Relaxed structures: Zr8Rh2FeNi

Biaxial strain was applied to Zr8Rh2FeNi in the (001) plane. Positive strain is tensile. The atoms and the rest of the lattice relaxed, so that the only stress is the imposed one.

Zr8Rh2FeNi (P4212), relaxed in r2SCAN (VASP):
{"group": "P42_12", "cell": {"a": 6.419, "c": 11.193}, "sites": [["Fe", "2c", 0, 0.5, 0.8766], ["Ni", "2c", 0, 0.5, 0.3749], ["Rh", "2c", 0, 0.5, 0.1308], ["Rh", "2c", 0, 0.5, 0.6191], ["Zr", "4e", 0.1747, 0.1747, 0], ["Zr", "4f", 0.1659, 0.1659, 0.5], ["Zr", "8g", 0.1667, 0.8263, 0.7495]]}

Zr8Rh2FeNi (P4212), relaxed in PBEsol (VASP):
{"group": "P42_12", "cell": {"a": 6.388, "c": 10.892}, "sites": [["Fe", "2c", 0, 0.5, 0.8766], ["Ni", "2c", 0, 0.5, 0.3751], ["Rh", "2c", 0, 0.5, 0.1304], ["Rh", "2c", 0, 0.5, 0.6198], ["Zr", "4e", 0.1705, 0.1705, 0], ["Zr", "4f", 0.1626, 0.1626, 0.5], ["Zr", "8g", 0.1629, 0.8305, 0.7496]]}

Zr8Rh2FeNi (P4212), -0.75% biaxial strain in the (001) plane, relaxed in r2SCAN (VASP):
{"group": "P42_12", "cell": {"a": 6.371, "c": 11.277}, "sites": [["Fe", "2c", 0, 0.5, 0.8767], ["Ni", "2c", 0, 0.5, 0.3748], ["Rh", "2c", 0, 0.5, 0.1308], ["Rh", "2c", 0, 0.5, 0.6192], ["Zr", "4e", 0.1751, 0.1751, 0], ["Zr", "4f", 0.1665, 0.1665, 0.5], ["Zr", "8g", 0.1672, 0.8259, 0.7496]]}

Zr8Rh2FeNi (P4212), -0.75% biaxial strain in the (001) plane, relaxed in PBEsol (VASP):
{"group": "P42_12", "cell": {"a": 6.341, "c": 10.988}, "sites": [["Fe", "2c", 0, 0.5, 0.8768], ["Ni", "2c", 0, 0.5, 0.375], ["Rh", "2c", 0, 0.5, 0.1305], ["Rh", "2c", 0, 0.5, 0.6197], ["Zr", "4e", 0.171, 0.171, 0], ["Zr", "4f", 0.1633, 0.1633, 0.5], ["Zr", "8g", 0.1635, 0.8299, 0.7497]]}

Zr8Rh2FeNi (P4212), -1.5% biaxial strain in the (001) plane, relaxed in r2SCAN (VASP):
{"group": "P42_12", "cell": {"a": 6.323, "c": 11.359}, "sites": [["Fe", "2c", 0, 0.5, 0.8766], ["Ni", "2c", 0, 0.5, 0.3746], ["Rh", "2c", 0, 0.5, 0.1306], ["Rh", "2c", 0, 0.5, 0.6194], ["Zr", "4e", 0.1753, 0.1753, 0], ["Zr", "4f", 0.1671, 0.1671, 0.5], ["Zr", "8g", 0.1675, 0.8256, 0.7498]]}

Zr8Rh2FeNi (P4212), -1.5% biaxial strain in the (001) plane, relaxed in PBEsol (VASP):
{"group": "P42_12", "cell": {"a": 6.293, "c": 11.076}, "sites": [["Fe", "2c", 0, 0.5, 0.8769], ["Ni", "2c", 0, 0.5, 0.3748], ["Rh", "2c", 0, 0.5, 0.1306], ["Rh", "2c", 0, 0.5, 0.6198], ["Zr", "4e", 0.1715, 0.1715, 0], ["Zr", "4f", 0.1638, 0.1638, 0.5], ["Zr", "8g", 0.164, 0.8294, 0.7498]]}

Zr8Rh2FeNi (P4212), -2.25% biaxial strain in the (001) plane, relaxed in r2SCAN (VASP):
{"group": "P42_12", "cell": {"a": 6.274, "c": 11.441}, "sites": [["Fe", "2c", 0, 0.5, 0.8766], ["Ni", "2c", 0, 0.5, 0.3746], ["Rh", "2c", 0, 0.5, 0.1303], ["Rh", "2c", 0, 0.5, 0.6196], ["Zr", "4e", 0.1755, 0.1755, 0], ["Zr", "4f", 0.1675, 0.1675, 0.5], ["Zr", "8g", 0.1679, 0.8254, 0.75]]}

Zr8Rh2FeNi (P4212), -2.25% biaxial strain in the (001) plane, relaxed in PBEsol (VASP):
{"group": "P42_12", "cell": {"a": 6.245, "c": 11.165}, "sites": [["Fe", "2c", 0, 0.5, 0.8768], ["Ni", "2c", 0, 0.5, 0.3748], ["Rh", "2c", 0, 0.5, 0.1304], ["Rh", "2c", 0, 0.5, 0.6198], ["Zr", "4e", 0.1719, 0.1719, 0], ["Zr", "4f", 0.1642, 0.1642, 0.5], ["Zr", "8g", 0.1645, 0.8291, 0.7499]]}

Zr8Rh2FeNi (P4212), -2.25% biaxial strain in the (001) plane, other dimensions held, relaxed in r2SCAN (VASP):
{"group": "P42_12", "cell": {"a": 6.274, "c": 11.194}, "sites": [["Fe", "2c", 0, 0.5, 0.8768], ["Ni", "2c", 0, 0.5, 0.3749], ["Rh", "2c", 0, 0.5, 0.1307], ["Rh", "2c", 0, 0.5, 0.6195], ["Zr", "4e", 0.1734, 0.1734, 0], ["Zr", "4f", 0.1646, 0.1646, 0.5], ["Zr", "8g", 0.1654, 0.828, 0.7496]]}

Zr8Rh2FeNi (P4212), -2.25% biaxial strain in the (001) plane, other dimensions held, relaxed in PBEsol (VASP):
{"group": "P42_12", "cell": {"a": 6.245, "c": 10.892}, "sites": [["Fe", "2c", 0, 0.5, 0.8765], ["Ni", "2c", 0, 0.5, 0.375], ["Rh", "2c", 0, 0.5, 0.1303], ["Rh", "2c", 0, 0.5, 0.62], ["Zr", "4e", 0.1694, 0.1694, 0], ["Zr", "4f", 0.1618, 0.1618, 0.5], ["Zr", "8g", 0.1621, 0.8317, 0.7497]]}
